Relaxed structures: AlB2N3

In AlB2N3, every B atom was replaced by P, Ga or In. Each began in the structure of AlB2N3, and the atoms and the lattice relaxed within its symmetry.

AlB2N3 (Fmm2), unstable to distortion according to a learned potential, relaxed in r2SCAN+rVV10 (our DFT code):
{"group": "Fmm2", "cell": {"a": 6.35, "b": 8.124, "c": 4.668}, "sites": [["Al", "4a", 0, 0, 0.9982], ["B", "8c", 0, 0.1678, 0.5004], ["N", "4a", 0, 0, 0.3819], ["N", "8c", 0, 0.1905, 0.8094]]}

AlB2N3 (Fmm2), unstable to distortion according to a learned potential, relaxed in rVV10 (VASP):
{"group": "Fmm2", "cell": {"a": 6.495, "b": 8.179, "c": 4.704}, "sites": [["Al", "4a", 0, 0, 0.9985], ["B", "8c", 0, 0.1677, 0.5004], ["N", "4a", 0, 0, 0.3822], ["N", "8c", 0, 0.1908, 0.8092]]}

AlB2N3 (Fmm2), unstable to distortion according to a learned potential, relaxed in optB88-vdW (SIESTA):
{"group": "Fmm2", "cell": {"a": 6.251, "b": 8.223, "c": 4.721}, "sites": [["Al", "4a", 0, 0, 0.9979], ["B", "8c", 0, 0.1679, 0.5005], ["N", "4a", 0, 0, 0.3817], ["N", "8c", 0, 0.1904, 0.8096]]}

AlP2N3 (Fmm2), unstable to distortion according to a learned potential, relaxed in rVV10 (VASP):
{"group": "Fmm2", "cell": {"a": 5.433, "b": 8.068, "c": 6.467}, "sites": [["Al", "4a", 0, 0, 0.051], ["N", "4a", 0, 0, 0.5643], ["N", "8c", 0, 0.1885, 0.2107], ["P", "8c", 0, 0.1983, 0.4817]]}

AlP2N3 (Fmm2), unstable to distortion according to a learned potential, relaxed in optB88-vdW (SIESTA):
{"group": "Fmm2", "cell": {"a": 5.229, "b": 8.178, "c": 6.521}, "sites": [["Al", "4a", 0, 0, 0.0557], ["N", "4a", 0, 0, 0.5664], ["N", "8c", 0, 0.188, 0.21], ["P", "8c", 0, 0.1999, 0.479]]}

AlGa2N3 (Fmm2), relaxed in r2SCAN+rVV10 (our DFT code):
{"group": "Fmm2", "cell": {"a": 5.676, "b": 9.846, "c": 5.325}, "sites": [["Al", "4a", 0, 0, 0.9929], ["Ga", "8c", 0, 0.1667, 0.4937], ["N", "4a", 0, 0, 0.3326], ["N", "8c", 0, 0.164, 0.8435]]}

AlGa2N3 (Fmm2), relaxed in rVV10 (VASP) (doubtful: it relaxed to a cell whose proportions differ from the given one's by over 8%):
{"group": "Fmm2", "cell": {"a": 6.21, "b": 9.818, "c": 5.471}, "sites": [["Al", "4a", 0, 0, 0.9964], ["Ga", "8c", 0, 0.1668, 0.4965], ["N", "4a", 0, 0, 0.3284], ["N", "8c", 0, 0.1629, 0.841]]}

AlGa2N3 (Fmm2), relaxed in optB88-vdW (SIESTA):
{"group": "Fmm2", "cell": {"a": 5.914, "b": 9.906, "c": 5.446}, "sites": [["Al", "4a", 0, 0, 0.9946], ["Ga", "8c", 0, 0.1667, 0.4954], ["N", "4a", 0, 0, 0.3305], ["N", "8c", 0, 0.1636, 0.842]]}
